VIrPd (P63/mmc)

This crystal was derived from VIrCo (P63/mmc) by replacing Co by Pd.

Structure relaxed by r2SCAN in our DFT code. Relaxed separately: the hybrid HSE06 (our DFT code), PBEsol (our DFT code) and the machine-learned potential SevenNet-0.

Computing times, on virtual CPUs of a shared AMD EPYC server
Method | k-points | One run
r2SCAN (our DFT code) | 10×10×7 | 32 s on 1 CPU
r2SCAN (VASP) | 10×10×7 | not given
PBEsol (our DFT code) | 10×10×7 | 24 s on 1 CPU
mBEEF (VASP) | 10×10×7 | not given
r2SCAN (our DFT code, second run) | 10×10×7 | 26 s on 1 CPU
HSE06 (our DFT code) | 8×8×6 | 73 s on 4 CPUs
SevenNet-0 | n/a | under 1 s on 1 CPU
One run is the wall time to compute the 6-atom cell from scratch, at fixed geometry with those k-points, plus any analysis of its bands, orbitals and charges, which differs between methods.

HSE06 tends to make a metal's bands too wide and its moments too large, so a GGA is often nearer to measurement. The density of states is a broadened average over interpolated bands, and can be 20% or more from the value at the Fermi level itself.

{"space_group": "P63/mmc (No. 194)", "abc_angstrom": [4.254, 4.254, 5.375], "angles": [90, 90, 120], "sites": [["V", "2c", 0.3333, 0.6667, 0.25], ["Pd", "2d", 0.6667, 0.3333, 0.25], ["Ir", "2a", 0, 0, 0]]}

Property | r2SCAN | HSE06 | PBEsol | SevenNet-0
Formation energy (eV/atom) | −0.204 | −0.235 | −0.201 | −0.196
Volume per atom (Å³) | 14.04 | 13.87 | 13.84 | 14.42
Bulk modulus (GPa) | n/a | 275 | 272 | n/a
Density of states at E_F (states/eV per atom) | 1.13 | 0.51 | 1.19 | n/a
Shear modulus (GPa) | n/a | 76 | 87 | n/a
Debye temperature from elasticity (K) | n/a | 326 | 348 | n/a
Highest phonon at Γ (cm⁻¹) | 262 | n/a | 274 | 210

It has no band gap in r2SCAN, and the states at the Fermi level are mainly V d and Ir d. It has none in HSE06 either.

At 0 K, r2SCAN finds no imaginary vibration at the zone centre, though HSE06 finds it unstable, with imaginary vibration at the zone centre (down to 37i cm⁻¹).